Relaxed structures: YbMn2Ge2

In YbMn2Ge2, every Ge atom was replaced by Ga, Sn or Pb. Each began in the structure of YbMn2Ge2, and the atoms and the lattice relaxed within its symmetry.

YbMn2Ge2 (I4/mmm), spin-polarized, not the ground state, relaxed in PBEsol (VASP):
{"group": "I4/mmm", "cell": {"a": 3.883, "c": 10.688}, "sites": [["Ge", "4e", 0, 0, 0.3796], ["Mn", "4d", 0, 0.5, 0.25], ["Yb", "2a", 0, 0, 0]]}

YbMn2Ge2 (I4/mmm), spin-polarized, not the ground state, relaxed in MS-B86bl (VASP):
{"group": "I4/mmm", "cell": {"a": 3.931, "c": 10.85}, "sites": [["Ge", "4e", 0, 0, 0.3799], ["Mn", "4d", 0, 0.5, 0.25], ["Yb", "2a", 0, 0, 0]]}

YbMn2Ga2 (I4/mmm), spin-polarized, not the ground state, relaxed in r2SCAN (VASP) (doubtful):
{"group": "I4/mmm", "cell": {"a": 4.115, "c": 11.255}, "sites": [["Ga", "4e", 0, 0, 0.389], ["Mn", "4d", 0, 0.5, 0.25], ["Yb", "2a", 0, 0, 0]]}

YbMn2Ga2 (I4/mmm), spin-polarized, not the ground state, relaxed in MS-B86bl (VASP):
{"group": "I4/mmm", "cell": {"a": 3.973, "c": 11.381}, "sites": [["Ga", "4e", 0, 0, 0.3863], ["Mn", "4d", 0, 0.5, 0.25], ["Yb", "2a", 0, 0, 0]]}

YbMn2Sn2 (I4/mmm), spin-polarized, not the ground state, relaxed in r2SCAN (VASP) (doubtful):
{"group": "I4/mmm", "cell": {"a": 4.414, "c": 12.013}, "sites": [["Mn", "4d", 0, 0.5, 0.25], ["Sn", "4e", 0, 0, 0.3821], ["Yb", "2a", 0, 0, 0]]}

YbMn2Sn2 (I4/mmm), spin-polarized, not the ground state, relaxed in MS-B86bl (VASP) (doubtful):
{"group": "I4/mmm", "cell": {"a": 4.407, "c": 11.987}, "sites": [["Mn", "4d", 0, 0.5, 0.25], ["Sn", "4e", 0, 0, 0.3819], ["Yb", "2a", 0, 0, 0]]}

YbMn2Pb2 (I4/mmm), spin-polarized, not the ground state, unstable to distortion according to a learned potential, relaxed in r2SCAN (VASP) (doubtful):
{"group": "I4/mmm", "cell": {"a": 4.48, "c": 12.588}, "sites": [["Mn", "4d", 0, 0.5, 0.25], ["Pb", "4e", 0, 0, 0.3806], ["Yb", "2a", 0, 0, 0]]}

YbMn2Pb2 (I4/mmm), spin-polarized, not the ground state, unstable to distortion according to a learned potential, relaxed in MS-B86bl (VASP) (doubtful):
{"group": "I4/mmm", "cell": {"a": 4.485, "c": 12.565}, "sites": [["Mn", "4d", 0, 0.5, 0.25], ["Pb", "4e", 0, 0, 0.381], ["Yb", "2a", 0, 0, 0]]}

YbMn2Sn2 (I4/mmm), held on the lattice of YbMn2Ge2, spin-polarized, relaxed in PBEsol (VASP):
{"group": "I4/mmm", "cell": {"a": 3.883, "c": 10.688}, "sites": [["Mn", "4d", 0, 0.5, 0.25], ["Sn", "4e", 0, 0, 0.382], ["Yb", "2a", 0, 0, 0]]}

YbMn2Sn2 (I4/mmm), held on the lattice of YbMn2Ge2, spin-polarized, relaxed in r2SCAN (VASP) (doubtful):
{"group": "I4/mmm", "cell": {"a": 4.151, "c": 10.866}, "sites": [["Mn", "4d", 0, 0.5, 0.25], ["Sn", "4e", 0, 0, 0.3802], ["Yb", "2a", 0, 0, 0]]}

YbMn2Sn2 (I4/mmm), held on the lattice of YbMn2Ge2, spin-polarized, relaxed in MS-B86bl (VASP):
{"group": "I4/mmm", "cell": {"a": 3.931, "c": 10.851}, "sites": [["Mn", "4d", 0, 0.5, 0.25], ["Sn", "4e", 0, 0, 0.3824], ["Yb", "2a", 0, 0, 0]]}
